Relaxed structures: NaRhSe2

Films of NaRhSe2 with (11-20) faces were cut to different thicknesses. Each has the bulk's composition, and bare surfaces. Indices refer to the conventional cell of the ordered crystal (R-3m). The in-plane lattice was held at the bulk's, and all atoms relaxed.

The (11-20) surface of NaRhSe2 (R-3m), 3.8 Å film, relaxed in r2SCAN (VASP):
8
Lattice="6.9182 0.0128 0 -2.0747 6.2062 0 0 0 14.8883" pbc="T T F"
Se 1.697 1.151 6.254
Se 3.146 5.068 6.254
Na -1.037 3.103 6.529
Rh 3.459 0.006 7.442
Rh 2.422 3.11 7.446
Na 0 0 8.359
Se 4.183 1.965 8.634
Se 0.66 4.254 8.634

The (11-20) surface of NaRhSe2 (R-3m), 3.8 Å film, relaxed in PBEsol (VASP):
8
Lattice="6.8749 0.0025 0 -2.071 6.1949 0 0 0 14.8883" pbc="T T F"
Se 1.713 1.147 6.233
Se 3.091 5.05 6.233
Na -1.035 3.097 6.55
Rh 3.437 0.001 7.444
Rh 2.402 3.099 7.445
Na 0 0 8.338
Se 4.127 1.953 8.656
Se 0.677 4.245 8.656

The (11-20) surface of NaRhSe2 (R-3m), 5.7 Å film, relaxed in r2SCAN (VASP):
12
Lattice="6.9182 0.0128 0 -2.0747 6.2062 0 0 0 16.7766" pbc="T T F"
Na -1.037 3.103 6.225
Se 1.657 1.6 6.512
Se 3.187 4.619 6.512
Rh 3.459 0.006 6.856
Na 0 0 8.388
Se 4.383 1.621 8.388
Rh 2.422 3.11 8.388
Se 0.46 4.598 8.388
Rh 3.459 0.006 9.921
Se 1.657 1.6 10.264
Se 3.187 4.619 10.264
Na -1.037 3.103 10.552

The (11-20) surface of NaRhSe2 (R-3m), 5.7 Å film, relaxed in PBEsol (VASP):
12
Lattice="6.8749 0.0025 0 -2.071 6.1949 0 0 0 16.7766" pbc="T T F"
Na -1.035 3.097 6.184
Se 1.688 1.624 6.513
Se 3.116 4.573 6.513
Rh 3.437 0.001 6.878
Na 0 0 8.388
Se 4.347 1.624 8.388
Rh 2.402 3.099 8.388
Se 0.457 4.573 8.388
Rh 3.437 0.001 9.899
Se 1.688 1.624 10.263
Se 3.116 4.573 10.263
Na -1.035 3.097 10.592

The (11-20) surface of NaRhSe2 (R-3m), 7.6 Å film, relaxed in r2SCAN (VASP):
16
Lattice="6.9182 0.0128 0 -2.0747 6.2062 0 0 0 18.6649" pbc="T T F"
Na -1.037 3.103 6.395
Se 1.633 1.616 6.505
Se 3.211 4.603 6.505
Rh 3.459 0.006 6.726
Na 0 0 8.182
Se 4.295 1.489 8.39
Rh 2.422 3.11 8.377
Se 0.548 4.73 8.39
Rh 3.459 0.006 10.288
Se 1.586 1.627 10.275
Se 3.258 4.592 10.275
Na -1.037 3.103 10.483
Rh 2.422 3.11 11.939
Se 4.248 1.5 12.16
Se 0.595 4.719 12.16
Na 0 0 12.27

The (11-20) surface of NaRhSe2 (R-3m), 7.6 Å film, relaxed in PBEsol (VASP):
16
Lattice="6.8749 0.0025 0 -2.071 6.1949 0 0 0 18.6649" pbc="T T F"
Na -1.035 3.097 6.381
Se 1.681 1.642 6.491
Se 3.122 4.556 6.491
Rh 3.437 0.001 6.739
Na 0 0 8.13
Se 4.247 1.48 8.409
Rh 2.402 3.099 8.396
Se 0.557 4.718 8.409
Rh 3.437 0.001 10.269
Se 1.593 1.62 10.256
Se 3.211 4.577 10.256
Na -1.035 3.097 10.535
Rh 2.402 3.099 11.926
Se 4.158 1.458 12.174
Se 0.646 4.739 12.174
Na 0 0 12.283

The (11-20) surface of NaRhSe2 (R-3m), 9.4 Å film, relaxed in r2SCAN (VASP):
20
Lattice="6.9182 0.0128 0 -2.0747 6.2062 0 0 0 20.5532" pbc="T T F"
Na -1.037 3.103 6.341
Se 1.621 1.613 6.49
Se 3.222 4.607 6.49
Rh 3.459 0.006 6.719
Na 0 0 8.257
Se 4.262 1.478 8.399
Rh 2.422 3.11 8.378
Se 0.581 4.741 8.399
Rh 3.459 0.006 10.277
Se 1.528 1.657 10.277
Na -1.037 3.103 10.277
Se 3.316 4.562 10.277
Se 4.262 1.478 12.154
Rh 2.422 3.11 12.175
Se 0.581 4.741 12.154
Na 0 0 12.297
Rh 3.459 0.006 13.834
Se 1.621 1.613 14.063
Se 3.222 4.607 14.063
Na -1.037 3.103 14.213

The (11-20) surface of NaRhSe2 (R-3m), 9.4 Å film, relaxed in PBEsol (VASP):
20
Lattice="6.8749 0.0025 0 -2.071 6.1949 0 0 0 20.5532" pbc="T T F"
Na -1.035 3.097 6.349
Se 1.679 1.649 6.483
Se 3.125 4.549 6.483
Rh 3.437 0.001 6.721
Na 0 0 8.228
Se 4.215 1.465 8.419
Rh 2.402 3.099 8.405
Se 0.589 4.733 8.419
Rh 3.437 0.001 10.277
Se 1.543 1.655 10.277
Na -1.035 3.097 10.277
Se 3.261 4.543 10.277
Se 4.215 1.465 12.134
Rh 2.402 3.099 12.148
Se 0.589 4.733 12.134
Na 0 0 12.325
Rh 3.437 0.001 13.832
Se 1.679 1.649 14.07
Se 3.125 4.549 14.07
Na -1.035 3.097 14.204
